Crystal record: La3In4Ge2 (C2/m)

La3In4Ge2 was modelled from La3Al4Ge2 (C2/m) by replacing Al by In.

r2SCAN: meta-GGA DFT (our DFT code), gave the structure
HSE06: hybrid DFT (our DFT code), relaxed for itself
PBEsol: plane-wave DFT (our DFT code), relaxed for itself
MACE-MPA-0: machine-learned potential, relaxed for itself

Computing times, on virtual CPUs of a shared AMD EPYC server
Method | k-points | One run
r2SCAN (our DFT code) | 8×8×4 | 1.9 min on 1 CPU
PBEsol (our DFT code) | 8×8×4 | 64 s on 1 CPU
OFR2 (VASP) | 8×8×4 | not given
r2SCAN+SOC (our DFT code) | 8×8×4 | 75 s on 4 CPUs
HSEsol (our DFT code) | 8×8×4 | 79 s on 8 CPUs
HSE06 (our DFT code) | 8×8×4 | 60 s on 12 CPUs
MACE-MPA-0 | n/a | under 1 s on 1 CPU
One run is the wall time to compute the 9-atom cell from scratch, at fixed geometry with those k-points, plus any analysis of its bands, orbitals and charges, which differs between methods.

HSE06 tends to make a metal's bands too wide and its moments too large, so a GGA is often nearer to measurement. The density of states is a broadened average over interpolated bands, and can be 20% or more from the value at the Fermi level itself.

The crystal is monoclinic (C2/m). Its primitive cell in POSCAR format:
La3In4Ge2
1.0
6.129 -2.2694 0.0206
6.129 2.2694 0.0206
-1.5845 0 9.0176
In Ge La
4 2 3
Direct
0.0295 0.0295 0.3575
0.9705 0.9705 0.6425
0.3062 0.3062 0.965
0.6938 0.6938 0.035
0.3552 0.3552 0.6879
0.6448 0.6448 0.3121
0 0 0
0.3279 0.3279 0.3364
0.6721 0.6721 0.6636

At 0 K, PBEsol finds no imaginary vibration at the zone centre.

Property | r2SCAN | HSE06 | PBEsol | MACE-MPA-0
Formation energy (eV/atom) | −0.699 | −0.678 | −0.592 | −0.556
Volume per atom (Å³) | 27.89 | 27.58 | 26.61 | 28.15
Bulk modulus (GPa) | 57 | 57 | 59 | 54
Density of states at E_F (states/eV per atom) | 0.36 | 0.30 | 0.41 | n/a
Shear modulus (GPa) | 37 | 39 | 37 | 29
Debye temperature from elasticity (K) | 254 | 260 | 252 | 227
Highest phonon at Γ (cm⁻¹) | n/a | 197 | 194 | 175

It has no band gap in r2SCAN, and the states at the Fermi level are mainly La d and In p. It has none in HSEsol or HSE06 either.